Relaxed structures: Ta2TiC2Si

One point defect at a time was put into Ta2TiC2Si: Si vacancy; Ti vacancy; Ta vacancy (5-fold site). The perfect cell has 30 atoms. Its lattice was held, and the atoms relaxed.

Ta2TiC2Si (I4mm), relaxed in r2SCAN:
{"group": "I4mm", "cell": {"a": 3.025, "c": 17.882}, "sites": [["C", "2a", 0, 0, 0.142], ["C", "2a", 0, 0, 0.5137], ["Si", "2a", 0, 0, 0.7917], ["Ta", "2a", 0, 0, 0.395], ["Ta", "2a", 0, 0, 0.6386], ["Ti", "2a", 0, 0, 0.0189]]}

Ta2TiC2Si (I4mm), relaxed in r2SCAN+SOC:
{"group": "I4mm", "cell": {"a": 3.024, "c": 17.867}, "sites": [["C", "2a", 0, 0, 0.1421], ["C", "2a", 0, 0, 0.5138], ["Si", "2a", 0, 0, 0.7918], ["Ta", "2a", 0, 0, 0.3949], ["Ta", "2a", 0, 0, 0.6387], ["Ti", "2a", 0, 0, 0.0188]]}

A neutral Si vacancy in Ta2TiC2Si (I4mm), 30-atom cell, relaxed in r2SCAN:
{"group": "I4", "cell": {"a": 6.764, "c": 17.882}, "sites": [["C", "2a", 0, 0, 0.5428], ["C", "2a", 0, 0, 0.9154], ["C", "8c", 0.0995, 0.2995, 0.4139], ["C", "8c", 0.0996, 0.299, 0.0421], ["Si", "8c", 0.107, 0.2982, 0.6954], ["Ta", "2a", 0, 0, 0.0326], ["Ta", "2a", 0, 0, 0.7973], ["Ta", "8c", 0.0983, 0.2983, 0.2934], ["Ta", "8c", 0.1006, 0.2997, 0.5382], ["Ti", "2a", 0, 0, 0.4175], ["Ti", "8c", 0.1015, 0.3023, 0.9179]]}

A neutral Si vacancy in Ta2TiC2Si (I4mm), 30-atom cell, relaxed in PBEsol:
{"group": "I4", "cell": {"a": 6.725, "c": 17.737}, "sites": [["C", "2a", 0, 0, 0.5442], ["C", "2a", 0, 0, 0.9153], ["C", "8c", 0.0996, 0.2991, 0.0433], ["C", "8c", 0.0997, 0.2996, 0.4134], ["Si", "8c", 0.1057, 0.2971, 0.6949], ["Ta", "2a", 0, 0, 0.0336], ["Ta", "2a", 0, 0, 0.7969], ["Ta", "8c", 0.0973, 0.2975, 0.2929], ["Ta", "8c", 0.1005, 0.2997, 0.5376], ["Ti", "2a", 0, 0, 0.4178], ["Ti", "8c", 0.1011, 0.3019, 0.918]]}

A neutral Si vacancy in Ta2TiC2Si (I4mm), 30-atom cell, relaxed in r2SCAN+SOC:
{"group": "I4", "cell": {"a": 6.761, "c": 17.867}, "sites": [["C", "2a", 0, 0, 0.5429], ["C", "2a", 0, 0, 0.9153], ["C", "8c", 0.0996, 0.2995, 0.4139], ["C", "8c", 0.0996, 0.299, 0.0422], ["Si", "8c", 0.1067, 0.2989, 0.6954], ["Ta", "2a", 0, 0, 0.0326], ["Ta", "2a", 0, 0, 0.7971], ["Ta", "8c", 0.0986, 0.2981, 0.2933], ["Ta", "8c", 0.1006, 0.2997, 0.5383], ["Ti", "2a", 0, 0, 0.4175], ["Ti", "8c", 0.1016, 0.3023, 0.9178]]}

A neutral Ti vacancy in Ta2TiC2Si (I4mm), 30-atom cell, relaxed in r2SCAN:
{"group": "I4", "cell": {"a": 6.764, "c": 17.882}, "sites": [["C", "2a", 0, 0, 0.151], ["C", "2a", 0, 0, 0.5124], ["C", "8c", 0.1005, 0.305, 0.0126], ["C", "8c", 0.1006, 0.3007, 0.6394], ["Si", "2a", 0, 0, 0.7928], ["Si", "8c", 0.0993, 0.3109, 0.2946], ["Ta", "2a", 0, 0, 0.3935], ["Ta", "2a", 0, 0, 0.636], ["Ta", "8c", 0.0985, 0.2971, 0.1366], ["Ta", "8c", 0.1013, 0.2948, 0.8978], ["Ti", "8c", 0.1058, 0.3003, 0.5179]]}

A neutral Ti vacancy in Ta2TiC2Si (I4mm), 30-atom cell, relaxed in PBEsol:
{"group": "I4", "cell": {"a": 6.725, "c": 17.737}, "sites": [["C", "2a", 0, 0, 0.1526], ["C", "2a", 0, 0, 0.5121], ["C", "8c", 0.0999, 0.3008, 0.641], ["C", "8c", 0.1001, 0.3028, 0.0126], ["Si", "2a", 0, 0, 0.7919], ["Si", "8c", 0.0994, 0.3078, 0.2941], ["Ta", "2a", 0, 0, 0.3932], ["Ta", "2a", 0, 0, 0.6356], ["Ta", "8c", 0.0987, 0.2973, 0.1361], ["Ta", "8c", 0.1003, 0.2952, 0.8971], ["Ti", "8c", 0.1049, 0.3004, 0.5179]]}

A neutral Ti vacancy in Ta2TiC2Si (I4mm), 30-atom cell, relaxed in r2SCAN+SOC:
{"group": "I4", "cell": {"a": 6.761, "c": 17.867}, "sites": [["C", "2a", 0, 0, 0.151], ["C", "2a", 0, 0, 0.5125], ["C", "8c", 0.1005, 0.305, 0.0125], ["C", "8c", 0.1006, 0.3006, 0.6393], ["Si", "2a", 0, 0, 0.7931], ["Si", "8c", 0.0993, 0.3108, 0.2946], ["Ta", "2a", 0, 0, 0.3934], ["Ta", "2a", 0, 0, 0.6362], ["Ta", "8c", 0.0985, 0.2971, 0.1367], ["Ta", "8c", 0.1014, 0.295, 0.8977], ["Ti", "8c", 0.1058, 0.3004, 0.5179]]}

A neutral Ta vacancy (5-fold site) in Ta2TiC2Si (I4mm), 30-atom cell, relaxed in r2SCAN:
{"group": "I4", "cell": {"a": 6.764, "c": 17.882}, "sites": [["C", "2a", 0, 0, 0.5432], ["C", "2a", 0, 0, 0.9019], ["C", "8c", 0.1015, 0.3045, 0.0354], ["C", "8c", 0.1024, 0.3017, 0.4129], ["Si", "2a", 0, 0, 0.2309], ["Si", "8c", 0.1009, 0.2996, 0.6909], ["Ta", "2a", 0, 0, 0.7916], ["Ta", "8c", 0.1073, 0.299, 0.5395], ["Ta", "8c", 0.1079, 0.3171, 0.2951], ["Ti", "2a", 0, 0, 0.4128], ["Ti", "8c", 0.0989, 0.2963, 0.9216]]}

A neutral Ta vacancy (5-fold site) in Ta2TiC2Si (I4mm), 30-atom cell, relaxed in PBEsol:
{"group": "I4", "cell": {"a": 6.725, "c": 17.737}, "sites": [["C", "2a", 0, 0, 0.5458], ["C", "2a", 0, 0, 0.9028], ["C", "8c", 0.1007, 0.2996, 0.0381], ["C", "8c", 0.1018, 0.3018, 0.4132], ["Si", "2a", 0, 0, 0.2227], ["Si", "8c", 0.1004, 0.2997, 0.69], ["Ta", "2a", 0, 0, 0.791], ["Ta", "8c", 0.1054, 0.2994, 0.5387], ["Ta", "8c", 0.1063, 0.3142, 0.2947], ["Ti", "2a", 0, 0, 0.4148], ["Ti", "8c", 0.0988, 0.296, 0.9215]]}

A neutral Ta vacancy (5-fold site) in Ta2TiC2Si (I4mm), 30-atom cell, relaxed in r2SCAN+SOC:
{"group": "I4", "cell": {"a": 6.761, "c": 17.867}, "sites": [["C", "2a", 0, 0, 0.5429], ["C", "2a", 0, 0, 0.9019], ["C", "8c", 0.1015, 0.3044, 0.0356], ["C", "8c", 0.1024, 0.3016, 0.4129], ["Si", "2a", 0, 0, 0.2301], ["Si", "8c", 0.1009, 0.2992, 0.691], ["Ta", "2a", 0, 0, 0.7914], ["Ta", "8c", 0.1072, 0.2992, 0.5395], ["Ta", "8c", 0.1073, 0.3166, 0.295], ["Ti", "2a", 0, 0, 0.4132], ["Ti", "8c", 0.0989, 0.2962, 0.9215]]}
